Relaxed structures: HfCoNiSi2

Biaxial strain was applied to HfCoNiSi2 in the (001) plane. Positive strain is tensile. The atoms and the rest of the lattice relaxed, so that the only stress is the imposed one.

HfCoNiSi2 (I-4m2), relaxed in revTPSS (VASP):
{"group": "I-4m2", "cell": {"a": 3.671, "c": 9.671}, "sites": [["Co", "2c", 0, 0.5, 0.25], ["Hf", "2a", 0, 0, 0], ["Ni", "2d", 0, 0.5, 0.75], ["Si", "4e", 0, 0, 0.3819]]}

HfCoNiSi2 (I-4m2), -0.8% biaxial strain in the (001) plane, relaxed in r2SCAN (VASP):
{"group": "I-4m2", "cell": {"a": 3.659, "c": 9.746}, "sites": [["Co", "2c", 0, 0.5, 0.25], ["Hf", "2a", 0, 0, 0], ["Ni", "2d", 0, 0.5, 0.75], ["Si", "4e", 0, 0, 0.382]]}

HfCoNiSi2 (I-4m2), -0.8% biaxial strain in the (001) plane, relaxed in PBEsol (VASP):
{"group": "I-4m2", "cell": {"a": 3.652, "c": 9.727}, "sites": [["Co", "2b", 0, 0, 0.5], ["Hf", "2c", 0, 0.5, 0.25], ["Ni", "2a", 0, 0, 0], ["Si", "4f", 0, 0.5, 0.632]]}

HfCoNiSi2 (I-4m2), -1.6% biaxial strain in the (001) plane, relaxed in r2SCAN (VASP):
{"group": "I-4m2", "cell": {"a": 3.629, "c": 9.818}, "sites": [["Co", "2b", 0, 0, 0.5], ["Hf", "2c", 0, 0.5, 0.25], ["Ni", "2a", 0, 0, 0], ["Si", "4f", 0, 0.5, 0.6327]]}

HfCoNiSi2 (I-4m2), -1.6% biaxial strain in the (001) plane, relaxed in PBEsol (VASP):
{"group": "I-4m2", "cell": {"a": 3.622, "c": 9.8}, "sites": [["Co", "2b", 0, 0, 0.5], ["Hf", "2c", 0, 0.5, 0.25], ["Ni", "2a", 0, 0, 0], ["Si", "4f", 0, 0.5, 0.6328]]}

HfCoNiSi2 (I-4m2), -2.4% biaxial strain in the (001) plane, relaxed in r2SCAN (VASP):
{"group": "I-4m2", "cell": {"a": 3.6, "c": 9.892}, "sites": [["Co", "2b", 0, 0, 0.5], ["Hf", "2c", 0, 0.5, 0.25], ["Ni", "2a", 0, 0, 0], ["Si", "4f", 0, 0.5, 0.6334]]}

HfCoNiSi2 (I-4m2), -2.4% biaxial strain in the (001) plane, relaxed in PBEsol (VASP):
{"group": "I-4m2", "cell": {"a": 3.593, "c": 9.875}, "sites": [["Co", "2c", 0, 0.5, 0.25], ["Hf", "2a", 0, 0, 0], ["Ni", "2d", 0, 0.5, 0.75], ["Si", "4e", 0, 0, 0.3834]]}

HfCoNiSi2 (I-4m2), -2.4% biaxial strain in the (001) plane, relaxed in revTPSS (VASP):
{"group": "I-4m2", "cell": {"a": 3.584, "c": 9.892}, "sites": [["Co", "2b", 0, 0, 0.5], ["Hf", "2c", 0, 0.5, 0.25], ["Ni", "2a", 0, 0, 0], ["Si", "4f", 0, 0.5, 0.6341]]}

HfCoNiSi2 (I-4m2), -2.4% biaxial strain in the (001) plane, other dimensions held, relaxed in r2SCAN (VASP):
{"group": "I-4m2", "cell": {"a": 3.6, "c": 9.674}, "sites": [["Co", "2b", 0, 0, 0.5], ["Hf", "2c", 0, 0.5, 0.25], ["Ni", "2a", 0, 0, 0], ["Si", "4f", 0, 0.5, 0.6328]]}

HfCoNiSi2 (I-4m2), -2.4% biaxial strain in the (001) plane, other dimensions held, relaxed in PBEsol (VASP):
{"group": "I-4m2", "cell": {"a": 3.593, "c": 9.653}, "sites": [["Co", "2c", 0, 0.5, 0.25], ["Hf", "2a", 0, 0, 0], ["Ni", "2d", 0, 0.5, 0.75], ["Si", "4e", 0, 0, 0.3828]]}
